Relaxed structures: Ni2AuInSb

One point defect at a time was put into Ni2AuInSb: Sb vacancy; Au vacancy; Ni interstitial. The perfect cell has 45 atoms. Its lattice was held, and the atoms relaxed.

A neutral Sb vacancy in Ni2AuInSb (P3m1), 45-atom cell, relaxed in r2SCAN:
{"group": "R3m", "cell": {"a": 12.737, "c": 16.321}, "sites": [["Au", "9b", 0.1023, 0.5511, 0.0388], ["Au", "9b", 0.1067, 0.2134, 0.0308], ["Au", "9b", 0.1073, 0.5537, 0.3689], ["In", "9b", 0.208, 0.104, 0.7866], ["In", "9b", 0.2174, 0.1087, 0.1158], ["In", "9b", 0.2201, 0.4403, 0.1141], ["Ni", "9b", 0.1058, 0.5529, 0.5337], ["Ni", "9b", 0.11, 0.2201, 0.5352], ["Ni", "9b", 0.111, 0.5555, 0.8683], ["Ni", "9b", 0.212, 0.106, 0.9463], ["Ni", "9b", 0.2219, 0.111, 0.2811], ["Ni", "9b", 0.2222, 0.1111, 0.6129], ["Sb", "3a", 0, 0, 0.2596], ["Sb", "3a", 0, 0, 0.5855], ["Sb", "18c", 0.0028, 0.3346, 0.5892]]}

A neutral Sb vacancy in Ni2AuInSb (P3m1), 45-atom cell, relaxed in PBEsol:
{"group": "R3m", "cell": {"a": 12.688, "c": 16.17}, "sites": [["Au", "9b", 0.1037, 0.5518, 0.3707], ["Au", "9b", 0.1069, 0.5534, 0.7011], ["Au", "9b", 0.1075, 0.215, 0.3645], ["In", "9b", 0.2092, 0.1046, 0.1192], ["In", "9b", 0.218, 0.109, 0.4493], ["In", "9b", 0.2203, 0.4407, 0.4479], ["Ni", "9b", 0.1069, 0.5534, 0.8667], ["Ni", "9b", 0.1101, 0.2201, 0.8678], ["Ni", "9b", 0.111, 0.5555, 0.2017], ["Ni", "9b", 0.2084, 0.1042, 0.2797], ["Ni", "9b", 0.2221, 0.4443, 0.6137], ["Ni", "9b", 0.2221, 0.4443, 0.2815], ["Sb", "3a", 0, 0, 0.5934], ["Sb", "3a", 0, 0, 0.9197], ["Sb", "18c", 0.0038, 0.3351, 0.9232]]}

A neutral Au vacancy in Ni2AuInSb (P3m1), 45-atom cell, relaxed in r2SCAN:
{"group": "R3m", "cell": {"a": 12.737, "c": 16.321}, "sites": [["Au", "3a", 0, 0, 0.4827], ["Au", "3a", 0, 0, 0.8102], ["Au", "18c", 0.0052, 0.3382, 0.816], ["In", "9b", 0.0986, 0.1973, 0.2216], ["In", "9b", 0.1055, 0.5527, 0.2257], ["In", "9b", 0.1093, 0.2186, 0.8938], ["Ni", "3a", 0, 0, 0.314], ["Ni", "3a", 0, 0, 0.6453], ["Ni", "3a", 0, 0, 0.9786], ["Ni", "9b", 0.1099, 0.555, 0.7247], ["Ni", "9b", 0.1103, 0.5552, 0.0579], ["Ni", "9b", 0.111, 0.5555, 0.3895], ["Ni", "18c", 0.0021, 0.3351, 0.6474], ["Sb", "9b", 0.2186, 0.1093, 0.0391], ["Sb", "9b", 0.2215, 0.4429, 0.361], ["Sb", "9b", 0.222, 0.111, 0.3672]]}

A neutral Au vacancy in Ni2AuInSb (P3m1), 45-atom cell, relaxed in PBEsol:
{"group": "R3m", "cell": {"a": 12.688, "c": 16.17}, "sites": [["Au", "3a", 0, 0, 0.482], ["Au", "3a", 0, 0, 0.8099], ["Au", "18c", 0.0001, 0.3288, 0.1482], ["In", "9b", 0.0988, 0.1977, 0.2218], ["In", "9b", 0.1057, 0.5529, 0.226], ["In", "9b", 0.1095, 0.219, 0.8937], ["Ni", "3a", 0, 0, 0.3147], ["Ni", "3a", 0, 0, 0.6451], ["Ni", "3a", 0, 0, 0.979], ["Ni", "9b", 0.1098, 0.5549, 0.725], ["Ni", "9b", 0.1101, 0.5551, 0.0584], ["Ni", "9b", 0.1107, 0.5554, 0.3905], ["Ni", "18c", 0.0021, 0.3351, 0.6469], ["Sb", "9b", 0.2185, 0.1092, 0.0395], ["Sb", "9b", 0.2215, 0.4431, 0.3615], ["Sb", "9b", 0.222, 0.111, 0.3677]]}

A neutral Ni interstitial in Ni2AuInSb (P3m1), 45-atom cell, relaxed in r2SCAN:
{"group": "R3m", "cell": {"a": 12.737, "c": 16.321}, "sites": [["Au", "9b", 0.1052, 0.5526, 0.7037], ["Au", "9b", 0.1088, 0.5544, 0.0356], ["Au", "9b", 0.1095, 0.2189, 0.7002], ["In", "9b", 0.2166, 0.4332, 0.7828], ["In", "9b", 0.2183, 0.1092, 0.4495], ["In", "9b", 0.221, 0.1105, 0.7821], ["Ni", "3a", 0, 0, 0.0921], ["Ni", "9b", 0.1106, 0.2212, 0.5336], ["Ni", "9b", 0.1107, 0.2215, 0.2023], ["Ni", "9b", 0.1108, 0.2215, 0.8672], ["Ni", "9b", 0.2214, 0.4427, 0.9495], ["Ni", "9b", 0.2216, 0.4433, 0.6108], ["Ni", "9b", 0.222, 0.4441, 0.2788], ["Sb", "3a", 0, 0, 0.2528], ["Sb", "3a", 0, 0, 0.5892], ["Sb", "3a", 0, 0, 0.927], ["Sb", "18c", 0, 0.3332, 0.2546]]}

A neutral Ni interstitial in Ni2AuInSb (P3m1), 45-atom cell, relaxed in PBEsol:
{"group": "R3m", "cell": {"a": 12.688, "c": 16.17}, "sites": [["Au", "9b", 0.1069, 0.5534, 0.0359], ["Au", "9b", 0.1089, 0.5545, 0.3681], ["Au", "9b", 0.1093, 0.2186, 0.0328], ["In", "9b", 0.2164, 0.4328, 0.1161], ["In", "9b", 0.2196, 0.1098, 0.7826], ["In", "9b", 0.2213, 0.1106, 0.1156], ["Ni", "3a", 0, 0, 0.4287], ["Ni", "9b", 0.11, 0.2201, 0.5348], ["Ni", "9b", 0.1105, 0.2211, 0.2004], ["Ni", "9b", 0.1107, 0.2214, 0.8665], ["Ni", "9b", 0.2211, 0.4422, 0.2829], ["Ni", "9b", 0.2217, 0.4435, 0.9455], ["Ni", "9b", 0.2221, 0.4442, 0.6126], ["Sb", "3a", 0, 0, 0.2599], ["Sb", "3a", 0, 0, 0.5895], ["Sb", "3a", 0, 0, 0.9219], ["Sb", "18c", 0.0002, 0.3334, 0.5883]]}
